ZrTiS3Se (P3m1)

The starting structure is that of ZrTiS4 (P-3m1), with 1/4 of the S replaced by Se in one ordered arrangement.

How was it computed?
PBE+D3(BJ): plane-wave DFT (VASP), gave the structure

Computing times, on virtual CPUs of a shared server
Method | k-points | One run
PBE+D3(BJ) (VASP) | 12×12×3 | 1.9 min on 1 CPU
r2SCAN+rVV10 (VASP) | 12×12×3 | 6.6 min on 1 CPU
One run is the wall time to compute the 6-atom cell from scratch, at fixed geometry with those k-points, plus any analysis of its bands, orbitals and charges, which differs between methods.

The formation energy's elemental references include the S8 molecule.

Where are the atoms?
data_ZrTiS3Se
_symmetry_space_group_name_H-M 'P3m1'
_symmetry_Int_Tables_number 156
_cell_length_a 3.535
_cell_length_b 3.535
_cell_length_c 11.449
_cell_angle_alpha 90
_cell_angle_beta 90
_cell_angle_gamma 120
loop_
_atom_site_label
_atom_site_fract_x
_atom_site_fract_y
_atom_site_fract_z
S1 0 0 0.6351
S2 0.6667 0.3333 0.3713
S3 0.6667 0.3333 0.875
Ti1 0.3333 0.6667 0.9885
Se1 0 0 0.1269
Zr1 0.3333 0.6667 0.5032

Zr has 6 S at 2.54 Å; Ti has 3 S at 2.42 and 3 Se at 2.58 Å.

What does the calculation predict?
Property | PBE+D3(BJ)
Formation energy (eV/atom) | −1.447
Volume per atom (Å³) | 20.64

It has no band gap in PBE+D3(BJ).